Relaxed structures: ScAgO2

The amount of Mg in ScAgO2 was varied, by putting it in place of one Ag atom in cells of 32 and 16 atoms. In each cell the atoms and the lattice relaxed.

ScAgO2 (P63/mmc), relaxed in PBE:
{"group": "P6_3/mmc", "cell": {"a": 3.236, "c": 12.453}, "sites": [["Ag", "2c", "1/3", "2/3", 0.25], ["O", "4f", "1/3", "2/3", 0.0822], ["Sc", "2a", 0, 0, 0]]}

Mg substituting for Ag in ScAgO2 (P63/mmc), 12.5% Mg, spin-polarized, relaxed in PBE:
{"group": "P-6m2", "cell": {"a": 6.465, "c": 12.457}, "sites": [["Ag", "1c", "1/3", "2/3", 0], ["Ag", "3j", 0.3312, 0.1656, 0], ["Ag", "3k", 0.0001, 0.5, 0.5], ["Mg", "1b", 0, 0, 0.5], ["O", "2g", 0, 0, 0.3404], ["O", "2h", "1/3", "2/3", 0.1685], ["O", "6n", 0.331, 0.1655, 0.1685], ["O", "6n", 0.5004, 0.0007, 0.3319], ["Sc", "2i", "2/3", "1/3", 0.2493], ["Sc", "6n", 0.1664, 0.3329, 0.2507]]}

Mg substituting for Ag in ScAgO2 (P63/mmc), 25% Mg, relaxed in PBE:
16
Lattice="3.2391 0 0 -1.6196 2.8052 0 0 0 24.7656" pbc="T T T"
Sc 0 0 0.016
O 0 1.87 1.039
Ag 0 1.87 3.129
O 0 1.87 5.219
Sc 0 0 6.236
O 1.62 0.935 7.295
Mg 1.62 0.935 9.287
O 1.62 0.935 11.28
Sc 0 0 12.339
O 0 1.87 13.355
Ag 0 1.87 15.445
O 0 1.87 17.535
Sc 0 0 18.558
O 1.62 0.935 19.58
Ag 1.62 0.935 21.67
O 1.62 0.935 23.759
